Relaxed structures: C2ClNO

In C2ClNO, every Cl atom was replaced by F, Br or I. Each began in the structure of C2ClNO, and the atoms and the lattice relaxed within its symmetry.

C2ClNO (P-1), relaxed in r2SCAN+D3(BJ) (VASP):
{"group": "P-1", "cell": {"a": 3.914, "b": 6.662, "c": 6.768, "alpha": 97.28, "beta": 95.41, "gamma": 103.85}, "sites": [["C", "2i", 0.2212, 0.2609, 0.9651], ["C", "2i", 0.3218, 0.1717, 0.7793], ["Cl", "2i", 0.1919, 0.281, 0.5764], ["N", "2i", 0.1436, 0.3326, 0.1141], ["O", "2i", 0.4802, 0.038, 0.7703]]}

C2INO (P-1), relaxed in r2SCAN+D3(BJ) (VASP):
{"group": "P-1", "cell": {"a": 4.098, "b": 7.172, "c": 7.342, "alpha": 98.5, "beta": 101.27, "gamma": 97.71}, "sites": [["C", "2i", 0.252, 0.9763, 0.2639], ["C", "2i", 0.3507, 0.8062, 0.1732], ["I", "2i", 0.1841, 0.561, 0.281], ["N", "2i", 0.1649, 0.1088, 0.3389], ["O", "2i", 0.4904, 0.1959, 0.9483]]}

C2INO (P-1), relaxed in rev-vdW-DF2 (VASP):
{"group": "P-1", "cell": {"a": 4.082, "b": 7.154, "c": 7.373, "alpha": 98.58, "beta": 101.38, "gamma": 97.36}, "sites": [["C", "2i", 0.2516, 0.976, 0.265], ["C", "2i", 0.3504, 0.8054, 0.1729], ["I", "2i", 0.1842, 0.5574, 0.2807], ["N", "2i", 0.1649, 0.1099, 0.3409], ["O", "2i", 0.4909, 0.1971, 0.9495]]}

C2BrNO (P-1), held on the lattice of C2ClNO, relaxed in r2SCAN+D3(BJ) (VASP):
{"group": "P-1", "cell": {"a": 3.914, "b": 6.661, "c": 6.767, "alpha": 97.29, "beta": 95.41, "gamma": 103.86}, "sites": [["Br", "2i", 0.1871, 0.2838, 0.5667], ["C", "2i", 0.2262, 0.2602, 0.9743], ["C", "2i", 0.3287, 0.1663, 0.7922], ["N", "2i", 0.1379, 0.3381, 0.117], ["O", "2i", 0.4849, 0.0317, 0.7839]]}

C2BrNO (P-1), held on the lattice of C2ClNO, relaxed in rev-vdW-DF2 (VASP):
{"group": "P-1", "cell": {"a": 3.944, "b": 6.709, "c": 6.788, "alpha": 97.35, "beta": 95.32, "gamma": 103.64}, "sites": [["Br", "2i", 0.1874, 0.2841, 0.5643], ["C", "2i", 0.2268, 0.261, 0.9733], ["C", "2i", 0.3298, 0.1669, 0.7917], ["N", "2i", 0.1392, 0.3388, 0.1168], ["O", "2i", 0.4866, 0.0326, 0.7834]]}

C2BrNO (P-1), held on the lattice of C2ClNO, relaxed in HSE06+D3 (VASP):
{"group": "P-1", "cell": {"a": 4.126, "b": 6.842, "c": 6.891, "alpha": 97.77, "beta": 102.68, "gamma": 94.69}, "sites": [["Br", "2i", 0.2011, 0.5679, 0.2822], ["C", "2i", 0.2251, 0.971, 0.2598], ["C", "2i", 0.3333, 0.7899, 0.1716], ["N", "2i", 0.1373, 0.1133, 0.3312], ["O", "2i", 0.489, 0.7839, 0.0447]]}
